Relaxed structures: HfSeTe

Sheets with different numbers of (100) layers were taken from layered HfSeTe, stacked as in the bulk. Indices refer to the conventional cell of the ordered crystal (C2/m). On the hexagonal axes of the simpler crystal in which Se and Te aren't told apart, (100) is of the type {0001}. Each sheet stands free in vacuum, and its atoms and in-plane lattice relaxed.

A sheet of HfSeTe (C2/m), 1 layer, relaxed in r2SCAN+D3(BJ):
6
Lattice="6.6982 0 0 0 3.8834 0 0 0 16.6387" pbc="T T F"
Te 4.601 0 6.531
Se 1.217 1.942 6.818
Hf 0.179 0 8.311
Hf 3.416 1.942 8.328
Se 2.378 0 9.821
Te 5.692 1.942 10.108

A sheet of HfSeTe (C2/m), 1 layer, relaxed in rVV10:
6
Lattice="6.7529 0 0 0 3.9107 0 0 0 16.6387" pbc="T T F"
Te 4.64 0 6.498
Se 1.227 1.955 6.783
Hf 0.181 0 8.306
Hf 3.444 1.955 8.333
Se 2.397 0 9.856
Te 5.737 1.955 10.141

A sheet of HfSeTe (C2/m), 2 layers, relaxed in r2SCAN+D3(BJ):
12
Lattice="6.689 0 0 0 3.878 0 0 0 23.1932" pbc="T T F"
Te 4.605 0 6.517
Se 1.221 1.939 6.806
Hf 0.188 0 8.306
Hf 3.417 1.939 8.31
Se 2.387 0 9.814
Te 5.687 1.939 10.093
Te 1.493 1.939 13.1
Se 4.793 0 13.38
Hf 0.303 0 14.888
Hf 3.763 1.939 14.883
Se 5.959 1.939 16.388
Te 2.575 0 16.676

A sheet of HfSeTe (C2/m), 2 layers, relaxed in rVV10:
12
Lattice="6.7492 0 0 0 3.9089 0 0 0 23.1932" pbc="T T F"
Te 4.65 0 6.488
Se 1.233 1.954 6.775
Hf 0.193 0 8.307
Hf 3.448 1.954 8.317
Se 2.411 0 9.854
Te 5.737 1.954 10.13
Te 1.507 1.954 13.063
Se 4.834 0 13.339
Hf 0.302 0 14.886
Hf 3.796 1.954 14.876
Se 6.011 1.954 16.418
Te 2.595 0 16.705

A sheet of HfSeTe (C2/m), 3 layers, relaxed in r2SCAN+D3(BJ):
18
Lattice="6.6862 0 0 0 3.8767 0 0 0 29.7477" pbc="T T F"
Te 4.599 0 6.515
Se 1.216 1.938 6.803
Hf 0.184 0 8.304
Hf 3.412 1.938 8.309
Se 2.382 0 9.812
Te 5.681 1.938 10.092
Te 1.502 1.938 13.089
Se 4.797 0 13.369
Hf 0.308 0 14.871
Hf 3.771 1.938 14.876
Se 5.968 1.938 16.379
Te 2.577 0 16.659
Te 5.085 0 19.656
Se 1.697 1.938 19.936
Hf 0.667 0 21.439
Hf 3.895 1.938 21.444
Se 2.863 0 22.944
Te 6.166 1.938 23.233

A sheet of HfSeTe (C2/m), 3 layers, relaxed in rVV10:
18
Lattice="6.7485 0 0 0 3.9082 0 0 0 29.7477" pbc="T T F"
Te 4.674 0 6.475
Se 1.258 1.954 6.763
Hf 0.217 0 8.295
Hf 3.472 1.954 8.305
Se 2.434 0 9.842
Te 5.761 1.954 10.119
Te 1.52 1.954 13.055
Se 4.841 0 13.331
Hf 0.309 0 14.872
Hf 3.809 1.954 14.876
Se 6.024 1.954 16.416
Te 2.598 0 16.693
Te 5.105 0 19.629
Se 1.683 1.954 19.905
Hf 0.645 0 21.442
Hf 3.9 1.954 21.453
Se 2.859 0 22.985
Te 6.192 1.954 23.272
